Relaxed structures: Y6BiSe5

Films of Y6BiSe5 with (010) faces were cut to different thicknesses. Each has the bulk's composition, and bare surfaces. Indices refer to the conventional cell of the ordered crystal (C2/m). The in-plane lattice was held at the bulk's, and all atoms relaxed.

The (010) surface of Y6BiSe5 (C2/m), 6.1 Å film, relaxed in r2SCAN:
12
Lattice="7.1955 -0.0034 0 -2.3965 6.7501 0 0 0 17.2469" pbc="T T F"
Se 0 0 6.527
Se 2.4 3.373 6.527
Y 4.681 1.521 6.638
Y 0.118 5.225 6.638
Se 3.598 -0.002 8.623
Y 1.278 1.632 8.623
Bi -1.198 3.375 8.623
Y 3.521 5.115 8.623
Y 4.681 1.521 10.609
Y 0.118 5.225 10.609
Se 0 0 10.72
Se 2.4 3.373 10.72

The (010) surface of Y6BiSe5 (C2/m), 6.1 Å film, relaxed in PBEsol:
12
Lattice="7.1104 -0.0012 0 -2.3661 6.6643 0 0 0 17.2469" pbc="T T F"
Se 0 0 6.534
Se 2.372 3.332 6.533
Y 4.635 1.516 6.677
Y 0.109 5.147 6.677
Se 3.555 -0.001 8.623
Y 1.279 1.602 8.623
Bi -1.183 3.332 8.623
Y 3.465 5.061 8.623
Y 4.635 1.516 10.57
Y 0.109 5.147 10.57
Se 0 0 10.713
Se 2.372 3.332 10.714

The (010) surface of Y6BiSe5 (C2/m), 12.3 Å film, relaxed in r2SCAN:
24
Lattice="7.1955 -0.0034 0 -2.3965 6.7501 0 0 0 23.3799" pbc="T T F"
Se 0 0 6.437
Se 2.4 3.373 6.433
Y 4.64 1.468 6.651
Y 0.159 5.279 6.651
Y 1.301 1.616 8.444
Y 3.498 5.131 8.444
Bi -1.198 3.375 8.527
Se 3.598 -0.002 8.744
Se 0 0 10.627
Se 2.4 3.373 10.568
Y 4.76 1.62 10.708
Y 0.039 5.127 10.708
Y 1.238 1.752 12.672
Y 3.562 4.995 12.672
Se 3.598 -0.002 12.812
Se -1.198 3.375 12.753
Se 2.4 3.373 14.636
Bi 0 0 14.853
Y 4.696 1.756 14.935
Y 0.103 4.991 14.935
Y 1.357 1.904 16.729
Y 3.442 4.843 16.729
Se 3.598 -0.002 16.947
Se -1.198 3.375 16.943

The (010) surface of Y6BiSe5 (C2/m), 12.3 Å film, relaxed in PBEsol:
24
Lattice="7.1104 -0.0012 0 -2.3661 6.6643 0 0 0 23.3799" pbc="T T F"
Se 0 0 6.493
Se 2.372 3.332 6.491
Y 4.598 1.469 6.729
Y 0.146 5.194 6.729
Y 1.289 1.591 8.509
Y 3.455 5.072 8.509
Bi -1.183 3.332 8.594
Se 3.555 -0.001 8.772
Se 0 0 10.64
Se 2.372 3.332 10.562
Y 4.693 1.59 10.745
Y 0.051 5.073 10.745
Y 1.234 1.741 12.635
Y 3.51 4.922 12.635
Se -1.183 3.332 12.74
Se 3.555 -0.001 12.818
Se 2.372 3.332 14.607
Bi 0 0 14.786
Y 4.638 1.74 14.871
Y 0.106 4.923 14.871
Y 1.329 1.862 16.65
Y 3.415 4.801 16.65
Se 3.555 -0.001 16.889
Se -1.183 3.332 16.887

The (010) surface of Y6BiSe5 (C2/m), 18.4 Å film, relaxed in r2SCAN:
36
Lattice="7.1955 -0.0034 0 -2.3965 6.7501 0 0 0 29.5129" pbc="T T F"
Se 0 0 6.404
Se 2.4 3.373 6.397
Y 4.637 1.466 6.603
Y 0.162 5.28 6.603
Y 1.297 1.618 8.412
Y 3.502 5.129 8.412
Bi -1.198 3.375 8.471
Se 3.598 -0.002 8.697
Se 2.4 3.373 10.518
Se 0 0 10.611
Y 4.754 1.628 10.665
Y 0.045 5.119 10.665
Se 3.598 -0.002 12.74
Y 1.273 1.787 12.654
Se -1.198 3.375 12.684
Y 3.526 4.96 12.654
Bi 0 0 14.756
Y 4.689 1.767 14.756
Se 2.4 3.373 14.756
Y 0.11 4.979 14.756
Se 3.598 -0.002 16.773
Se -1.198 3.375 16.829
Y 1.273 1.787 16.858
Y 3.526 4.96 16.858
Y 4.754 1.628 18.847
Y 0.045 5.119 18.847
Se 0 0 18.902
Se 2.4 3.373 18.995
Se 3.598 -0.002 20.816
Bi -1.198 3.375 21.042
Y 1.297 1.618 21.1
Y 3.502 5.129 21.1
Y 4.637 1.466 22.91
Y 0.162 5.28 22.91
Se 0 0 23.109
Se 2.4 3.373 23.116

The (010) surface of Y6BiSe5 (C2/m), 18.4 Å film, relaxed in PBEsol:
36
Lattice="7.1104 -0.0012 0 -2.3661 6.6643 0 0 0 29.5129" pbc="T T F"
Se 0 0 6.497
Se 2.372 3.332 6.497
Y 4.596 1.469 6.725
Y 0.148 5.194 6.725
Y 1.287 1.589 8.519
Y 3.457 5.074 8.519
Bi -1.183 3.332 8.582
Se 3.555 -0.001 8.764
Se 2.372 3.332 10.565
Se 0 0 10.663
Y 4.687 1.592 10.739
Y 0.057 5.071 10.739
Y 1.255 1.756 12.657
Se -1.183 3.332 12.706
Y 3.489 4.907 12.657
Se 3.555 -0.001 12.789
Bi 0 0 14.756
Y 4.642 1.752 14.756
Se 2.372 3.332 14.756
Y 0.102 4.911 14.756
Se 3.555 -0.001 16.724
Se -1.183 3.332 16.807
Y 1.255 1.756 16.856
Y 3.489 4.907 16.856
Y 4.687 1.592 18.774
Y 0.057 5.071 18.774
Se 0 0 18.85
Se 2.372 3.332 18.948
Se 3.555 -0.001 20.749
Bi -1.183 3.332 20.931
Y 1.287 1.589 20.994
Y 3.457 5.074 20.994
Y 4.596 1.469 22.788
Y 0.148 5.194 22.788
Se 0 0 23.016
Se 2.372 3.332 23.016
